Relaxed structures: Mg3Ga13

One point defect at a time was put into Mg3Ga13: Mg vacancy (next to 10 Ga and 2 Mg); Ga vacancy (site 1 of 7). The perfect cell has 32 atoms. Its lattice was held, and the atoms relaxed.

Mg3Ga13 (Amm2), relaxed in r2SCAN:
{"group": "Amm2", "cell": {"a": 8.008, "b": 8.506, "c": 8.449}, "sites": [["Ga", "2a", 0, 0, 0.5221], ["Ga", "2b", 0.5, 0, 0.0017], ["Ga", "2b", 0.5, 0, 0.4638], ["Ga", "4c", 0.2258, 0, 0.2647], ["Ga", "4d", 0, 0.2426, 0.7531], ["Ga", "4e", 0.5, 0.233, 0.2266], ["Ga", "8f", 0.2528, 0.2458, 0.993], ["Mg", "2a", 0, 0, 0.0037], ["Mg", "4c", 0.2774, 0, 0.7371]]}

Mg3Ga13 (Amm2), relaxed in PBEsol:
{"group": "Amm2", "cell": {"a": 7.952, "b": 8.494, "c": 8.481}, "sites": [["Ga", "2a", 0, 0, 0.5066], ["Ga", "2b", 0.5, 0, 0.004], ["Ga", "2b", 0.5, 0, 0.4764], ["Ga", "4c", 0.2382, 0, 0.2543], ["Ga", "4d", 0, 0.246, 0.7506], ["Ga", "4e", 0.5, 0.2355, 0.2359], ["Ga", "8f", 0.2527, 0.2497, 0.9937], ["Mg", "2a", 0, 0, 0.0033], ["Mg", "4c", 0.2694, 0, 0.7398]]}

Mg3Ga13 (Amm2), relaxed in r2SCAN+rVV10:
{"group": "Amm2", "cell": {"a": 7.968, "b": 8.467, "c": 8.414}, "sites": [["Ga", "2a", 0, 0, 0.5205], ["Ga", "2b", 0.5, 0, 0.0019], ["Ga", "2b", 0.5, 0, 0.4653], ["Ga", "4c", 0.2276, 0, 0.2631], ["Ga", "4d", 0, 0.2431, 0.7532], ["Ga", "4e", 0.5, 0.2336, 0.2275], ["Ga", "8f", 0.2525, 0.2463, 0.9931], ["Mg", "2a", 0, 0, 0.0036], ["Mg", "4c", 0.2762, 0, 0.7376]]}

A neutral Mg vacancy (next to 10 Ga and 2 Mg) in Mg3Ga13 (Amm2), 32-atom cell, relaxed in r2SCAN:
{"group": "Pmm2", "cell": {"a": 8.008, "b": 8.506, "c": 8.449}, "sites": [["Ga", "1a", 0, 0, 0.5142], ["Ga", "1b", 0, 0.5, 0.9817], ["Ga", "1c", 0.5, 0, 0.4872], ["Ga", "1c", 0.5, 0, 0.999], ["Ga", "1d", 0.5, 0.5, 0.0296], ["Ga", "1d", 0.5, 0.5, 0.4708], ["Ga", "2e", 0.1987, 0, 0.8086], ["Ga", "2f", 0.2417, 0.5, 0.2532], ["Ga", "2g", 0, 0.2621, 0.2501], ["Ga", "2g", 0, 0.2629, 0.7532], ["Ga", "2h", 0.5, 0.2041, 0.7436], ["Ga", "2h", 0.5, 0.2431, 0.2528], ["Ga", "4i", 0.2458, 0.2582, 0.0064], ["Ga", "4i", 0.2482, 0.2376, 0.5091], ["Mg", "1b", 0, 0.5, 0.5039], ["Mg", "2e", 0.2263, 0, 0.2382], ["Mg", "2f", 0.2915, 0.5, 0.7517]]}

A neutral Mg vacancy (next to 10 Ga and 2 Mg) in Mg3Ga13 (Amm2), 32-atom cell, relaxed in PBEsol:
{"group": "Pmm2", "cell": {"a": 7.952, "b": 8.494, "c": 8.481}, "sites": [["Ga", "1a", 0, 0, 0.5105], ["Ga", "1b", 0, 0.5, 0.9903], ["Ga", "1c", 0.5, 0, 0.0014], ["Ga", "1c", 0.5, 0, 0.4972], ["Ga", "1d", 0.5, 0.5, 0.0282], ["Ga", "1d", 0.5, 0.5, 0.4775], ["Ga", "2e", 0.2076, 0, 0.7911], ["Ga", "2f", 0.2445, 0.5, 0.2521], ["Ga", "2g", 0, 0.2612, 0.7559], ["Ga", "2g", 0, 0.2622, 0.2498], ["Ga", "2h", 0.5, 0.2125, 0.7494], ["Ga", "2h", 0.5, 0.2452, 0.2554], ["Ga", "4i", 0.246, 0.2544, 0.0041], ["Ga", "4i", 0.2495, 0.2395, 0.508], ["Mg", "1b", 0, 0.5, 0.5037], ["Mg", "2e", 0.2283, 0, 0.2387], ["Mg", "2f", 0.2859, 0.5, 0.7547]]}

A neutral Mg vacancy (next to 10 Ga and 2 Mg) in Mg3Ga13 (Amm2), 32-atom cell, relaxed in r2SCAN+rVV10:
{"group": "Pmm2", "cell": {"a": 7.968, "b": 8.467, "c": 8.414}, "sites": [["Ga", "1a", 0, 0, 0.5146], ["Ga", "1b", 0, 0.5, 0.9819], ["Ga", "1c", 0.5, 0, 0.4858], ["Ga", "1c", 0.5, 0, 0.9993], ["Ga", "1d", 0.5, 0.5, 0.0293], ["Ga", "1d", 0.5, 0.5, 0.4713], ["Ga", "2e", 0.1982, 0, 0.8097], ["Ga", "2f", 0.2419, 0.5, 0.254], ["Ga", "2g", 0, 0.262, 0.2505], ["Ga", "2g", 0, 0.2629, 0.7531], ["Ga", "2h", 0.5, 0.2035, 0.7434], ["Ga", "2h", 0.5, 0.243, 0.2525], ["Ga", "4i", 0.2456, 0.2583, 0.0063], ["Ga", "4i", 0.2482, 0.2375, 0.5088], ["Mg", "1b", 0, 0.5, 0.5044], ["Mg", "2e", 0.2256, 0, 0.2376], ["Mg", "2f", 0.2913, 0.5, 0.7516]]}

A neutral Ga vacancy (site 1 of 7) in Mg3Ga13 (Amm2), 32-atom cell, relaxed in r2SCAN:
{"group": "Pmm2", "cell": {"a": 8.008, "b": 8.506, "c": 8.449}, "sites": [["Ga", "1b", 0, 0.5, 0.9305], ["Ga", "1c", 0.5, 0, 0.0403], ["Ga", "1c", 0.5, 0, 0.5433], ["Ga", "1d", 0.5, 0.5, 0.0661], ["Ga", "1d", 0.5, 0.5, 0.4805], ["Ga", "2e", 0.2066, 0, 0.7113], ["Ga", "2f", 0.1918, 0.5, 0.1949], ["Ga", "2g", 0, 0.2426, 0.2596], ["Ga", "2g", 0, 0.2535, 0.7357], ["Ga", "2h", 0.5, 0.2146, 0.7855], ["Ga", "2h", 0.5, 0.2501, 0.2817], ["Ga", "4i", 0.2483, 0.2571, 0.5088], ["Ga", "4i", 0.2534, 0.236, 0.007], ["Mg", "1a", 0, 0, 0.9942], ["Mg", "1b", 0, 0.5, 0.4931], ["Mg", "2e", 0.2452, 0, 0.2874], ["Mg", "2f", 0.3006, 0.5, 0.7627]]}

A neutral Ga vacancy (site 1 of 7) in Mg3Ga13 (Amm2), 32-atom cell, relaxed in PBEsol:
{"group": "Pmm2", "cell": {"a": 7.952, "b": 8.494, "c": 8.481}, "sites": [["Ga", "1b", 0, 0.5, 0.9881], ["Ga", "1c", 0.5, 0, 0.0097], ["Ga", "1c", 0.5, 0, 0.5197], ["Ga", "1d", 0.5, 0.5, 0.0281], ["Ga", "1d", 0.5, 0.5, 0.4891], ["Ga", "2e", 0.2227, 0, 0.7255], ["Ga", "2f", 0.2379, 0.5, 0.2414], ["Ga", "2g", 0, 0.2519, 0.2539], ["Ga", "2g", 0, 0.2535, 0.7472], ["Ga", "2h", 0.5, 0.2241, 0.7662], ["Ga", "2h", 0.5, 0.2544, 0.2639], ["Ga", "4i", 0.2484, 0.2522, 0.5086], ["Ga", "4i", 0.252, 0.2463, 0.0054], ["Mg", "1a", 0, 0, 0.9938], ["Mg", "1b", 0, 0.5, 0.5], ["Mg", "2e", 0.2461, 0, 0.2742], ["Mg", "2f", 0.2782, 0.5, 0.76]]}

A neutral Ga vacancy (site 1 of 7) in Mg3Ga13 (Amm2), 32-atom cell, relaxed in r2SCAN+rVV10:
{"group": "Pmm2", "cell": {"a": 7.968, "b": 8.467, "c": 8.414}, "sites": [["Ga", "1b", 0, 0.5, 0.9544], ["Ga", "1c", 0.5, 0, 0.0355], ["Ga", "1c", 0.5, 0, 0.5395], ["Ga", "1d", 0.5, 0.5, 0.0489], ["Ga", "1d", 0.5, 0.5, 0.4811], ["Ga", "2e", 0.2035, 0, 0.7074], ["Ga", "2f", 0.2123, 0.5, 0.2155], ["Ga", "2g", 0, 0.2468, 0.2544], ["Ga", "2g", 0, 0.2572, 0.741], ["Ga", "2h", 0.5, 0.2145, 0.7825], ["Ga", "2h", 0.5, 0.2507, 0.2761], ["Ga", "4i", 0.2483, 0.2571, 0.5081], ["Ga", "4i", 0.2517, 0.24, 0.0059], ["Mg", "1a", 0, 0, 0.9931], ["Mg", "1b", 0, 0.5, 0.496], ["Mg", "2e", 0.2435, 0, 0.2853], ["Mg", "2f", 0.2938, 0.5, 0.7602]]}
